Relaxed structures: RuNiAl4

Biaxial strain was applied to RuNiAl4 in the (001) plane. Positive strain is tensile. The atoms and the rest of the lattice relaxed, so that the only stress is the imposed one.

RuNiAl4 (I4/mmm), relaxed in PBEsol (VASP):
{"group": "I4/mmm", "cell": {"a": 5.928, "c": 5.412}, "sites": [["Al", "8f", 0.25, 0.25, 0.25], ["Ni", "2b", 0, 0, 0.5], ["Ru", "2a", 0, 0, 0]]}

RuNiAl4 (I4/mmm), -0.5% biaxial strain in the (001) plane, relaxed in PBEsol (VASP):
{"group": "I4/mmm", "cell": {"a": 5.899, "c": 5.424}, "sites": [["Al", "8f", 0.25, 0.25, 0.25], ["Ni", "2b", 0, 0, 0.5], ["Ru", "2a", 0, 0, 0]]}

RuNiAl4 (I4/mmm), -1% biaxial strain in the (001) plane, relaxed in PBEsol (VASP):
{"group": "I4/mmm", "cell": {"a": 5.869, "c": 5.436}, "sites": [["Al", "8f", 0.25, 0.25, 0.25], ["Ni", "2b", 0, 0, 0.5], ["Ru", "2a", 0, 0, 0]]}

RuNiAl4 (I4/mmm), -1.5% biaxial strain in the (001) plane, relaxed in PBEsol (VASP):
{"group": "I4/mmm", "cell": {"a": 5.84, "c": 5.449}, "sites": [["Al", "8f", 0.25, 0.25, 0.25], ["Ni", "2b", 0, 0, 0.5], ["Ru", "2a", 0, 0, 0]]}

RuNiAl4 (I4/mmm), -1.5% biaxial strain in the (001) plane, other dimensions held, relaxed in PBEsol (VASP):
{"group": "I4/mmm", "cell": {"a": 5.84, "c": 5.412}, "sites": [["Al", "8f", 0.25, 0.25, 0.25], ["Ni", "2b", 0, 0, 0.5], ["Ru", "2a", 0, 0, 0]]}
